CrPt2 (Cm)

CrPt2 was built from CrIr2 (Cm) by replacing Ir by Pt.

Method
Our DFT code relaxed the cell in PBEsol, with our DFT code's soft PAW datasets, plane waves to 420 eV, Gaussian smearing of 0.1 eV. A copy was also relaxed with the hybrid HSE06 (our DFT code), the machine-learned potential MACE-MPA-0 and r2SCAN (our DFT code).

Computing times, on virtual CPUs of a shared AMD EPYC server
Method | k-points | One run
PBEsol (our DFT code) | 15×15×6 | 4.1 min on 4 CPUs
r2SCAN (our DFT code) | 15×15×6 | 3.8 min on 6 CPUs
HSE06 (our DFT code) | 12×12×5 | 4.6 min on 16 CPUs
MACE-MPA-0 | n/a | under 1 s on 1 CPU
PBEsol+DMFT (w2dynamics) | 12×12×6 | not given
One run is the wall time to compute the 6-atom cell from scratch, at fixed geometry with those k-points, plus any analysis of its bands, orbitals and charges, which differs between methods. DMFT's k-points and times are for primitive cells, which can have fewer atoms, and one run covers its bands and all the iterations of its loop.

HSE06 tends to make a metal's bands too wide and its moments too large, so a GGA is often nearer to measurement. The density of states is a broadened average over interpolated bands, and can be 20% or more from the value at the Fermi level itself. Bulk CrPt2 was computed with parallel spins. At its relaxed geometry under PBEsol, the lower of two antiparallel starts ends about 20 meV per magnetic atom higher, and no other order was tried. A review of the runs doubts the spin moment per atom from LDA (SIESTA), as the run may have ended in a false, metastable or unconverged electronic or spin state.

Structure
The crystal is monoclinic, Cm (No. 8), with a = 10.012 Å, b = 2.767 Å, c = 6.383 Å, β = 105.4°. Its sites are Cr 2a (0.9931, 0, 0.991), 2a (0.3384, 0, 0.683); Pt 2a (0.0442, 0, 0.616), 2a (0.3918, 0, 0.266), 2a (0.6707, 0, 0.343), 2a (0.7199, 0, 0.939).

Properties
Formation energy (eV/atom): MACE-MPA-0 gives −0.081
Spin moment per atom (μB): HSE06 gives 1.35, r2SCAN gives 1.23
Volume per atom (Å³): MACE-MPA-0 gives 14.81
Bulk modulus (GPa): MACE-MPA-0 gives 150
Density of states at E_F (states/eV per atom): HSE06 gives 0.45, r2SCAN gives 1.25

Local-orbital LDA in the program SIESTA disagrees on the spin moment per atom, giving 0.00 μB. Dynamical mean-field theory (PBEsol+DMFT in w2dynamics; U = 4.5 eV and J = 0.7 eV on Cr d) describes the paramagnet at 600 K. Such results depend on U and J. The paramagnet is a bad metal, in which d electrons of Cr scatter too strongly to form quasiparticles, so it has no mass enhancement. It has unscreened d moments of up to 2.8 μB.

Stability
At 0 K, MACE-MPA-0 finds a vibration that is very soft or unstable.